In2AlPSb2 (Cm)

The starting structure is that of InSb (F-43m), with 1/3 of the Sb replaced by P and 1/3 of the In replaced by Al in one ordered arrangement.

GPAW relaxed the cell in PBEsol, with GPAW's PBE PAW data sets, plane waves to 550 eV, Gaussian smearing of 0.02 eV. That geometry also served for the hybrid HSE06 (VASP). A copy was also relaxed with the machine-learned potential PET-OMAD-S.

Computing times, on virtual CPUs of a shared server
Method | k-points | One run
PBEsol (GPAW) | 6×4×6 | 6.8 min on 2 CPUs
HSE06 (VASP) | 3×3×3 | not given
PET-OMAD-S | n/a | under 1 s on 1 CPU
One run is the wall time to compute the 6-atom cell from scratch, at fixed geometry with those k-points, plus any analysis of its bands, orbitals and charges, which differs between methods.

Spin-orbit coupling is left out of the properties listed below, though the crystal holds Sb. The formation energy's elemental references include orthorhombic P. The hardness isn't simulated, but is estimated as 0.151 times the shear modulus, by Teter's empirical rule. In tests on known covalent crystals, that was typically within 20% of the measured hardness, and at times 50% off. It leaves out the hardening of real samples by alloying, dopants and other defects.

data_In2AlPSb2
_symmetry_space_group_name_H-M 'Cm'
_symmetry_Int_Tables_number 8
_cell_length_a 14.364
_cell_length_b 4.366
_cell_length_c 6.153
_cell_angle_alpha 90
_cell_angle_beta 114.94
_cell_angle_gamma 90
loop_
_atom_site_label
_atom_site_fract_x
_atom_site_fract_y
_atom_site_fract_z
Al1 0.6532 0 0.6689
P1 0.5065 0 0.7496
In1 0.0032 0 0.9735
In2 0.3443 0 0.3583
Sb1 0.8281 0 0.0656
Sb2 0.1646 0 0.4342

At 0 K, PBEsol finds no imaginary vibration at the zone centre.

Property | PBEsol | HSE06 | PET-OMAD-S
Band gap (eV) | 0.29 | 1.12 | n/a
Formation energy (eV/atom) | −0.153 | n/a | −0.142
Volume per atom (Å³) | 29.16 | n/a | 29.28
Bulk modulus (GPa) | 54 | n/a | 51
Vickers hardness estimate (GPa) | 4.1 | n/a | 3.6

The PBEsol gap is so narrow that the bands may be crossed or inverted.